Relaxed structures: MgSc2SnO6

In MgSc2SnO6, one Mg atom in 4 was replaced by Cu, Zn or Ag. All runs used one cell of 40 atoms, in which the atoms and the lattice relaxed.

MgSc2SnO6 (R3), relaxed in r2SCAN+D3(BJ):
{"group": "R3", "cell": {"a": 5.28, "c": 14.143}, "sites": [["Mg", "3a", 0, 0, 0.0005], ["O", "9b", 0.003, 0.704, 0.6048], ["O", "9b", 0.0091, 0.307, 0.1057], ["Sc", "3a", 0, 0, 0.2134], ["Sc", "3a", 0, 0, 0.7125], ["Sn", "3a", 0, 0, 0.504]]}

MgSc2SnO6 (R3), relaxed in HSE06:
{"group": "R3", "cell": {"a": 5.287, "c": 14.199}, "sites": [["Mg", "3a", 0, 0, 0.0002], ["O", "9b", 0.0341, 0.3585, 0.5603], ["O", "9b", 0.0374, 0.6679, 0.0619], ["Sc", "3a", 0, 0, 0.2881], ["Sc", "3a", 0, 0, 0.7875], ["Sn", "3a", 0, 0, 0.4958]]}

MgSc2SnO6 (R3), relaxed in r2SCANh:
{"group": "R3", "cell": {"a": 5.281, "c": 14.169}, "sites": [["Mg", "3a", 0, 0, 0.0003], ["O", "9b", 0.0026, 0.7044, 0.6047], ["O", "9b", 0.0097, 0.308, 0.106], ["Sc", "3a", 0, 0, 0.213], ["Sc", "3a", 0, 0, 0.7122], ["Sn", "3a", 0, 0, 0.5042]]}

Cu substituting for Mg in MgSc2SnO6 (R3), 1 in 4, spin-polarized, relaxed in r2SCAN:
{"group": "R3", "cell": {"a": 10.588, "c": 14.216}, "sites": [["Cu", "3a", 0, 0, 0.0005], ["Mg", "9b", 0.1668, 0.3337, 0.333], ["O", "9b", 0.001, 0.6487, 0.3951], ["O", "9b", 0.0012, 0.1491, 0.3954], ["O", "9b", 0.0044, 0.351, 0.8942], ["O", "9b", 0.0045, 0.8497, 0.893], ["O", "9b", 0.013, 0.829, 0.2274], ["O", "9b", 0.0177, 0.1858, 0.7287], ["O", "9b", 0.1667, 0.4825, 0.7284], ["O", "9b", 0.1706, 0.6834, 0.2276], ["Sc", "3a", 0, 0, 0.2878], ["Sc", "3a", 0, 0, 0.7879], ["Sc", "9b", 0.166, 0.8321, 0.1204], ["Sc", "9b", 0.1673, 0.3348, 0.6212], ["Sn", "3a", 0, 0, 0.4962], ["Sn", "9b", 0.1666, 0.3342, 0.8292]]}

Cu substituting for Mg in MgSc2SnO6 (R3), 1 in 4, spin-polarized, relaxed in PBEsol:
{"group": "R3", "cell": {"a": 10.576, "c": 14.182}, "sites": [["Cu", "3a", 0, 0, 0.0002], ["Mg", "9b", 0.1668, 0.3337, 0.3335], ["O", "9b", 0.0001, 0.6483, 0.3948], ["O", "9b", 0.0029, 0.3509, 0.8942], ["O", "9b", 0.0036, 0.85, 0.893], ["O", "9b", 0.0143, 0.8303, 0.2276], ["O", "9b", 0.0184, 0.1854, 0.7283], ["O", "9b", 0.1487, 0.0002, 0.395], ["O", "9b", 0.1661, 0.4826, 0.7279], ["O", "9b", 0.1691, 0.6831, 0.2276], ["Sc", "3a", 0, 0, 0.2881], ["Sc", "3a", 0, 0, 0.7878], ["Sc", "9b", 0.1659, 0.832, 0.1202], ["Sc", "9b", 0.1676, 0.3353, 0.6215], ["Sn", "3a", 0, 0, 0.4968], ["Sn", "9b", 0.1666, 0.3344, 0.8297]]}

Cu substituting for Mg in MgSc2SnO6 (R3), 1 in 4, spin-polarized, relaxed in r2SCAN+D3(BJ):
{"group": "R3", "cell": {"a": 10.559, "c": 14.155}, "sites": [["Cu", "3a", 0, 0, 0.0002], ["Mg", "9b", 0.1668, 0.3337, 0.3329], ["O", "9b", 0.0014, 0.6491, 0.3951], ["O", "9b", 0.0015, 0.1495, 0.3953], ["O", "9b", 0.0044, 0.3513, 0.8944], ["O", "9b", 0.0045, 0.85, 0.8932], ["O", "9b", 0.0132, 0.829, 0.2276], ["O", "9b", 0.0174, 0.1858, 0.7287], ["O", "9b", 0.167, 0.4828, 0.7283], ["O", "9b", 0.1706, 0.6837, 0.2277], ["Sc", "3a", 0, 0, 0.2877], ["Sc", "3a", 0, 0, 0.7876], ["Sc", "9b", 0.1661, 0.8321, 0.1201], ["Sc", "9b", 0.1672, 0.3347, 0.6211], ["Sn", "3a", 0, 0, 0.4963], ["Sn", "9b", 0.1666, 0.3342, 0.8293]]}

Zn substituting for Mg in MgSc2SnO6 (R3), 1 in 4, relaxed in r2SCAN:
{"group": "R3", "cell": {"a": 10.594, "c": 14.22}, "sites": [["Mg", "9b", 0.1669, 0.3339, 0.3331], ["O", "9b", 0.0002, 0.6485, 0.3946], ["O", "9b", 0.0016, 0.1493, 0.3953], ["O", "9b", 0.0038, 0.8489, 0.8926], ["O", "9b", 0.0046, 0.351, 0.894], ["O", "9b", 0.0129, 0.8293, 0.227], ["O", "9b", 0.0179, 0.1856, 0.7285], ["O", "9b", 0.1661, 0.4819, 0.7283], ["O", "9b", 0.171, 0.6839, 0.2274], ["Sc", "3a", 0, 0, 0.2878], ["Sc", "3a", 0, 0, 0.7887], ["Sc", "9b", 0.1665, 0.8321, 0.1204], ["Sc", "9b", 0.167, 0.3341, 0.6208], ["Sn", "3a", 0, 0, 0.496], ["Sn", "9b", 0.1666, 0.3335, 0.829], ["Zn", "3a", 0, 0, 0.0069]]}

Zn substituting for Mg in MgSc2SnO6 (R3), 1 in 4, relaxed in PBEsol:
{"group": "R3", "cell": {"a": 10.584, "c": 14.185}, "sites": [["Mg", "9b", 0.1669, 0.3339, 0.3335], ["O", "9b", 0.0003, 0.1487, 0.3949], ["O", "9b", 0.0026, 0.849, 0.8927], ["O", "9b", 0.0032, 0.3509, 0.894], ["O", "9b", 0.0141, 0.8305, 0.2271], ["O", "9b", 0.0186, 0.1851, 0.7281], ["O", "9b", 0.0187, 0.6845, 0.7276], ["O", "9b", 0.1653, 0.4818, 0.7279], ["O", "9b", 0.1696, 0.6836, 0.2274], ["Sc", "3a", 0, 0, 0.288], ["Sc", "3a", 0, 0, 0.7887], ["Sc", "9b", 0.1664, 0.832, 0.1203], ["Sc", "9b", 0.1671, 0.3343, 0.621], ["Sn", "3a", 0, 0, 0.4966], ["Sn", "9b", 0.1666, 0.3336, 0.8296], ["Zn", "3a", 0, 0, 0.0073]]}

Zn substituting for Mg in MgSc2SnO6 (R3), 1 in 4, relaxed in r2SCAN+D3(BJ):
{"group": "R3", "cell": {"a": 10.565, "c": 14.159}, "sites": [["Mg", "9b", 0.1669, 0.3338, 0.3329], ["O", "9b", 0.0006, 0.6488, 0.3946], ["O", "9b", 0.0019, 0.1496, 0.3953], ["O", "9b", 0.0038, 0.8491, 0.8929], ["O", "9b", 0.0046, 0.3513, 0.8942], ["O", "9b", 0.0131, 0.8293, 0.2271], ["O", "9b", 0.0176, 0.1856, 0.7285], ["O", "9b", 0.1663, 0.4821, 0.7283], ["O", "9b", 0.171, 0.6841, 0.2275], ["Sc", "3a", 0, 0, 0.2877], ["Sc", "3a", 0, 0, 0.7884], ["Sc", "9b", 0.1665, 0.8321, 0.1202], ["Sc", "9b", 0.1669, 0.334, 0.6207], ["Sn", "3a", 0, 0, 0.4962], ["Sn", "9b", 0.1666, 0.3335, 0.8292], ["Zn", "3a", 0, 0, 0.0064]]}

Zn substituting for Mg in MgSc2SnO6 (R3), 1 in 4, relaxed in HSE06:
{"group": "R3", "cell": {"a": 10.58, "c": 14.219}, "sites": [["Mg", "9b", 0.1669, 0.3339, 0.3337], ["O", "9b", 0.001, 0.1487, 0.3953], ["O", "9b", 0.0035, 0.8481, 0.892], ["O", "9b", 0.0046, 0.3506, 0.8935], ["O", "9b", 0.0125, 0.8293, 0.2264], ["O", "9b", 0.0185, 0.1856, 0.7284], ["O", "9b", 0.0188, 0.685, 0.7279], ["O", "9b", 0.1654, 0.4811, 0.7283], ["O", "9b", 0.171, 0.6836, 0.2269], ["Sc", "3a", 0, 0, 0.2883], ["Sc", "3a", 0, 0, 0.7894], ["Sc", "9b", 0.1666, 0.8321, 0.1212], ["Sc", "9b", 0.1669, 0.3339, 0.6212], ["Sn", "3a", 0, 0, 0.4959], ["Sn", "9b", 0.1666, 0.3334, 0.8289], ["Zn", "3a", 0, 0, 0.0078]]}

Zn substituting for Mg in MgSc2SnO6 (R3), 1 in 4, relaxed in r2SCANh:
{"group": "R3", "cell": {"a": 10.568, "c": 14.185}, "sites": [["Mg", "9b", 0.1669, 0.3339, 0.3332], ["O", "9b", 0.0004, 0.6484, 0.3947], ["O", "9b", 0.0017, 0.1492, 0.3954], ["O", "9b", 0.004, 0.8488, 0.8925], ["O", "9b", 0.0049, 0.351, 0.8939], ["O", "9b", 0.0126, 0.829, 0.2268], ["O", "9b", 0.018, 0.1858, 0.7286], ["O", "9b", 0.1663, 0.4818, 0.7284], ["O", "9b", 0.1713, 0.6839, 0.2272], ["Sc", "3a", 0, 0, 0.2879], ["Sc", "3a", 0, 0, 0.7889], ["Sc", "9b", 0.1666, 0.8321, 0.1207], ["Sc", "9b", 0.1669, 0.334, 0.6209], ["Sn", "3a", 0, 0, 0.4959], ["Sn", "9b", 0.1666, 0.3334, 0.8289], ["Zn", "3a", 0, 0, 0.0068]]}

Ag substituting for Mg in MgSc2SnO6 (R3), 1 in 4, spin-polarized, relaxed in r2SCAN:
{"group": "R3", "cell": {"a": 10.651, "c": 14.311}, "sites": [["Ag", "3a", 0, 0, 0.0037], ["Mg", "9b", 0.1666, 0.3335, 0.3344], ["O", "9b", 0.0022, 0.1488, 0.3959], ["O", "9b", 0.0042, 0.3504, 0.8951], ["O", "9b", 0.0122, 0.8299, 0.2261], ["O", "9b", 0.0172, 0.1829, 0.7282], ["O", "9b", 0.0199, 0.685, 0.7275], ["O", "9b", 0.152, 0.4684, 0.7298], ["O", "9b", 0.1585, 0.1574, 0.8881], ["O", "9b", 0.1725, 0.6846, 0.2278], ["Sc", "3a", 0, 0, 0.288], ["Sc", "3a", 0, 0, 0.7869], ["Sc", "9b", 0.0026, 0.5007, 0.2882], ["Sc", "9b", 0.1666, 0.8296, 0.1223], ["Sn", "3a", 0, 0, 0.4958], ["Sn", "9b", 0.0004, 0.4991, 0.496]]}

Ag substituting for Mg in MgSc2SnO6 (R3), 1 in 4, spin-polarized, relaxed in PBEsol:
{"group": "R3", "cell": {"a": 10.636, "c": 14.273}, "sites": [["Ag", "3a", 0, 0, 0.0035], ["Mg", "9b", 0.1665, 0.3335, 0.3347], ["O", "9b", 0.0008, 0.1482, 0.3955], ["O", "9b", 0.0029, 0.3504, 0.8951], ["O", "9b", 0.0134, 0.8311, 0.2264], ["O", "9b", 0.0179, 0.1827, 0.7277], ["O", "9b", 0.0203, 0.6845, 0.7272], ["O", "9b", 0.1517, 0.4688, 0.7293], ["O", "9b", 0.1583, 0.1561, 0.8881], ["O", "9b", 0.1711, 0.6843, 0.228], ["Sc", "3a", 0, 0, 0.2882], ["Sc", "3a", 0, 0, 0.7867], ["Sc", "9b", 0.0021, 0.5005, 0.2885], ["Sc", "9b", 0.1663, 0.8295, 0.1222], ["Sn", "3a", 0, 0, 0.4964], ["Sn", "9b", 0.0001, 0.4989, 0.4966]]}

Ag substituting for Mg in MgSc2SnO6 (R3), 1 in 4, spin-polarized, relaxed in r2SCAN+D3(BJ):
{"group": "R3", "cell": {"a": 10.621, "c": 14.249}, "sites": [["Ag", "3a", 0, 0, 0.0038], ["Mg", "9b", 0.1666, 0.3335, 0.3342], ["O", "9b", 0.0026, 0.1491, 0.3959], ["O", "9b", 0.0043, 0.3508, 0.8953], ["O", "9b", 0.0124, 0.8299, 0.2262], ["O", "9b", 0.0168, 0.1829, 0.7281], ["O", "9b", 0.0196, 0.685, 0.7274], ["O", "9b", 0.152, 0.4685, 0.7297], ["O", "9b", 0.1584, 0.1571, 0.8882], ["O", "9b", 0.1726, 0.6849, 0.2281], ["Sc", "3a", 0, 0, 0.2879], ["Sc", "3a", 0, 0, 0.7867], ["Sc", "9b", 0.0027, 0.5007, 0.2881], ["Sc", "9b", 0.1666, 0.8295, 0.1221], ["Sn", "3a", 0, 0, 0.496], ["Sn", "9b", 0.0004, 0.4991, 0.4961]]}

Ag substituting for Mg in MgSc2SnO6 (R3), 1 in 4, spin-polarized, relaxed in r2SCANh:
{"group": "R3", "cell": {"a": 10.624, "c": 14.276}, "sites": [["Ag", "3a", 0, 0, 0.0036], ["Mg", "9b", 0.1665, 0.3335, 0.3345], ["O", "9b", 0.0023, 0.1487, 0.396], ["O", "9b", 0.0046, 0.3504, 0.895], ["O", "9b", 0.0118, 0.8296, 0.2259], ["O", "9b", 0.0172, 0.1831, 0.7283], ["O", "9b", 0.02, 0.6852, 0.7275], ["O", "9b", 0.1523, 0.4684, 0.7298], ["O", "9b", 0.1584, 0.1577, 0.8881], ["O", "9b", 0.1728, 0.6846, 0.2277], ["Sc", "3a", 0, 0, 0.2881], ["Sc", "3a", 0, 0, 0.7871], ["Sc", "9b", 0.0026, 0.5007, 0.2883], ["Sc", "9b", 0.1666, 0.8298, 0.1225], ["Sn", "3a", 0, 0, 0.4957], ["Sn", "9b", 0.0004, 0.4992, 0.4958]]}
